Relaxed structures: HfScRu

A uniaxial stress strained HfScRu along [010]. Positive strain is tensile. Indices refer to the conventional cell of the ordered crystal (Pmmm). On the tetragonal axes of the simpler crystal in which Sc and Hf aren't told apart, [010] is of the type <110>. The atoms and the rest of the lattice relaxed, so that the only stress is the imposed one.

HfScRu (Pmmm), relaxed in r2SCAN (VASP):
{"group": "Pmmm", "cell": {"a": 4.569, "b": 4.588, "c": 10.722}, "sites": [["Hf", "1f", 0.5, 0.5, 0], ["Hf", "1g", 0, 0.5, 0.5], ["Hf", "2t", 0.5, 0.5, 0.2932], ["Ru", "2r", 0, 0.5, 0.1519], ["Ru", "2s", 0.5, 0, 0.1514], ["Sc", "1a", 0, 0, 0], ["Sc", "1d", 0.5, 0, 0.5], ["Sc", "2q", 0, 0, 0.2947]]}

HfScRu (Pmmm), relaxed in PBEsol (VASP):
{"group": "Pmmm", "cell": {"a": 4.523, "b": 4.541, "c": 10.596}, "sites": [["Hf", "1f", 0.5, 0.5, 0], ["Hf", "1g", 0, 0.5, 0.5], ["Hf", "2t", 0.5, 0.5, 0.2958], ["Ru", "2r", 0, 0.5, 0.1524], ["Ru", "2s", 0.5, 0, 0.1521], ["Sc", "1a", 0, 0, 0], ["Sc", "1d", 0.5, 0, 0.5], ["Sc", "2q", 0, 0, 0.2959]]}

HfScRu (Pmmm), -0.75% uniaxial strain along [010], relaxed in r2SCAN (VASP):
{"group": "Pmmm", "cell": {"a": 4.554, "b": 4.584, "c": 10.743}, "sites": [["Hf", "1d", 0.5, 0, 0.5], ["Hf", "1f", 0.5, 0.5, 0], ["Hf", "2t", 0.5, 0.5, 0.2931], ["Ru", "2r", 0, 0.5, 0.1512], ["Ru", "2s", 0.5, 0, 0.1517], ["Sc", "1a", 0, 0, 0], ["Sc", "1g", 0, 0.5, 0.5], ["Sc", "2q", 0, 0, 0.2946]]}

HfScRu (Pmmm), -0.75% uniaxial strain along [010], relaxed in PBEsol (VASP):
{"group": "Pmmm", "cell": {"a": 4.507, "b": 4.537, "c": 10.618}, "sites": [["Hf", "1d", 0.5, 0, 0.5], ["Hf", "1f", 0.5, 0.5, 0], ["Hf", "2t", 0.5, 0.5, 0.2957], ["Ru", "2r", 0, 0.5, 0.1519], ["Ru", "2s", 0.5, 0, 0.1522], ["Sc", "1a", 0, 0, 0], ["Sc", "1g", 0, 0.5, 0.5], ["Sc", "2q", 0, 0, 0.2959]]}

HfScRu (Pmmm), +0.75% uniaxial strain along [010], relaxed in r2SCAN (VASP):
{"group": "Pmmm", "cell": {"a": 4.554, "b": 4.623, "c": 10.702}, "sites": [["Hf", "1f", 0.5, 0.5, 0], ["Hf", "1g", 0, 0.5, 0.5], ["Hf", "2t", 0.5, 0.5, 0.2934], ["Ru", "2r", 0, 0.5, 0.1521], ["Ru", "2s", 0.5, 0, 0.1516], ["Sc", "1a", 0, 0, 0], ["Sc", "1d", 0.5, 0, 0.5], ["Sc", "2q", 0, 0, 0.2947]]}

HfScRu (Pmmm), +0.75% uniaxial strain along [010], relaxed in PBEsol (VASP):
{"group": "Pmmm", "cell": {"a": 4.509, "b": 4.575, "c": 10.575}, "sites": [["Hf", "1f", 0.5, 0.5, 0], ["Hf", "1g", 0, 0.5, 0.5], ["Hf", "2t", 0.5, 0.5, 0.296], ["Ru", "2r", 0, 0.5, 0.1526], ["Ru", "2s", 0.5, 0, 0.1522], ["Sc", "1a", 0, 0, 0], ["Sc", "1d", 0.5, 0, 0.5], ["Sc", "2q", 0, 0, 0.296]]}

HfScRu (Pmmm), +1.5% uniaxial strain along [010], relaxed in r2SCAN (VASP):
{"group": "Pmmm", "cell": {"a": 4.541, "b": 4.657, "c": 10.682}, "sites": [["Hf", "1f", 0.5, 0.5, 0], ["Hf", "1g", 0, 0.5, 0.5], ["Hf", "2t", 0.5, 0.5, 0.2936], ["Ru", "2r", 0, 0.5, 0.1523], ["Ru", "2s", 0.5, 0, 0.1517], ["Sc", "1a", 0, 0, 0], ["Sc", "1d", 0.5, 0, 0.5], ["Sc", "2q", 0, 0, 0.2947]]}

HfScRu (Pmmm), +1.5% uniaxial strain along [010], relaxed in PBEsol (VASP):
{"group": "Pmmm", "cell": {"a": 4.496, "b": 4.609, "c": 10.555}, "sites": [["Hf", "1f", 0.5, 0.5, 0], ["Hf", "1g", 0, 0.5, 0.5], ["Hf", "2t", 0.5, 0.5, 0.2962], ["Ru", "2r", 0, 0.5, 0.1528], ["Ru", "2s", 0.5, 0, 0.1524], ["Sc", "1a", 0, 0, 0], ["Sc", "1d", 0.5, 0, 0.5], ["Sc", "2q", 0, 0, 0.296]]}

HfScRu (Pmmm), +1.5% uniaxial strain along [010], other dimensions held, relaxed in r2SCAN (VASP):
{"group": "Pmmm", "cell": {"a": 4.569, "b": 4.657, "c": 10.722}, "sites": [["Hf", "1f", 0.5, 0.5, 0], ["Hf", "1g", 0, 0.5, 0.5], ["Hf", "2t", 0.5, 0.5, 0.2928], ["Ru", "2r", 0, 0.5, 0.1521], ["Ru", "2s", 0.5, 0, 0.1515], ["Sc", "1a", 0, 0, 0], ["Sc", "1d", 0.5, 0, 0.5], ["Sc", "2q", 0, 0, 0.2941]]}

HfScRu (Pmmm), +1.5% uniaxial strain along [010], other dimensions held, relaxed in PBEsol (VASP):
{"group": "Pmmm", "cell": {"a": 4.523, "b": 4.609, "c": 10.596}, "sites": [["Hf", "1f", 0.5, 0.5, 0], ["Hf", "1g", 0, 0.5, 0.5], ["Hf", "2t", 0.5, 0.5, 0.2954], ["Ru", "2r", 0, 0.5, 0.1525], ["Ru", "2s", 0.5, 0, 0.1521], ["Sc", "1a", 0, 0, 0], ["Sc", "1d", 0.5, 0, 0.5], ["Sc", "2q", 0, 0, 0.2954]]}
